Relaxed structures: NiAs

Hydrostatic pressure was applied to NiAs. The atoms and the lattice relaxed at each pressure.

NiAs (P63/mmc), relaxed in AM05 (Quantum ESPRESSO):
{"group": "P6_3/mmc", "cell": {"a": 3.59, "c": 4.914}, "sites": [["As", "2c", "1/3", "2/3", 0.25], ["Ni", "2a", 0, 0, 0]]}

NiAs (P63/mmc), at 2.5 GPa, relaxed in PBE (VASP):
{"group": "P6_3/mmc", "cell": {"a": 3.629, "c": 5.009}, "sites": [["As", "2c", "1/3", "2/3", 0.25], ["Ni", "2a", 0, 0, 0]]}

NiAs (P63/mmc), at 2.5 GPa, relaxed in AM05 (Quantum ESPRESSO):
{"group": "P6_3/mmc", "cell": {"a": 3.571, "c": 4.89}, "sites": [["As", "2c", "1/3", "2/3", 0.25], ["Ni", "2a", 0, 0, 0]]}

NiAs (P63/mmc), at 2.5 GPa, relaxed in PBEsol (SIESTA):
{"group": "P6_3/mmc", "cell": {"a": 3.591, "c": 4.939}, "sites": [["As", "2c", "1/3", "2/3", 0.25], ["Ni", "2a", 0, 0, 0]]}

NiAs (P63/mmc), at 5 GPa, relaxed in PBE (VASP):
{"group": "P6_3/mmc", "cell": {"a": 3.609, "c": 4.98}, "sites": [["As", "2c", "1/3", "2/3", 0.25], ["Ni", "2a", 0, 0, 0]]}

NiAs (P63/mmc), at 5 GPa, relaxed in AM05 (Quantum ESPRESSO):
{"group": "P6_3/mmc", "cell": {"a": 3.553, "c": 4.867}, "sites": [["As", "2c", "1/3", "2/3", 0.25], ["Ni", "2a", 0, 0, 0]]}

NiAs (P63/mmc), at 5 GPa, relaxed in PBEsol (SIESTA):
{"group": "P6_3/mmc", "cell": {"a": 3.573, "c": 4.925}, "sites": [["As", "2c", "1/3", "2/3", 0.25], ["Ni", "2a", 0, 0, 0]]}

NiAs (P63/mmc), at 10 GPa, relaxed in PBE (VASP):
{"group": "P6_3/mmc", "cell": {"a": 3.573, "c": 4.929}, "sites": [["As", "2c", "1/3", "2/3", 0.25], ["Ni", "2a", 0, 0, 0]]}

NiAs (P63/mmc), at 10 GPa, relaxed in AM05 (Quantum ESPRESSO):
{"group": "P6_3/mmc", "cell": {"a": 3.521, "c": 4.827}, "sites": [["As", "2c", "1/3", "2/3", 0.25], ["Ni", "2a", 0, 0, 0]]}

NiAs (P63/mmc), at 10 GPa, relaxed in PBEsol (SIESTA):
{"group": "P6_3/mmc", "cell": {"a": 3.546, "c": 4.861}, "sites": [["As", "2c", "1/3", "2/3", 0.25], ["Ni", "2a", 0, 0, 0]]}
